Relaxed structures: Li2Te

The amount of As in Li2Te was varied, by putting it in place of one Te atom in cells of 48, 24 and 12 atoms. In each cell the atoms and the lattice relaxed.

As substituting for Te in Li2Te (Fm-3m), 6.25% As, relaxed in PBEsol (VASP):
{"group": "Im-3m", "cell": {"a": 12.832}, "sites": [["As", "2a", 0, 0, 0], ["Li", "16f", 0.1179, 0.1179, 0.1179], ["Li", "48k", 0.1253, 0.1253, 0.374], ["Te", "6b", 0, 0, 0.5], ["Te", "24h", 0, 0.2489, 0.2489]]}

As substituting for Te in Li2Te (Fm-3m), 12.5% As, spin-polarized, relaxed in PBEsol (VASP):
{"group": "Fm-3m", "cell": {"a": 12.781}, "sites": [["As", "4a", 0, 0, 0], ["Li", "32f", 0.1196, 0.1196, 0.1196], ["Li", "32f", 0.1255, 0.1255, 0.3745], ["Te", "4b", 0, 0, 0.5], ["Te", "24d", 0, 0.25, 0.25]]}

As substituting for Te in Li2Te (Fm-3m), 25% As, spin-polarized, relaxed in PBEsol (VASP):
{"group": "Pm-3m", "cell": {"a": 6.329}, "sites": [["As", "1a", 0, 0, 0], ["Li", "8g", 0.24, 0.24, 0.24], ["Te", "3c", 0, 0.5, 0.5]]}
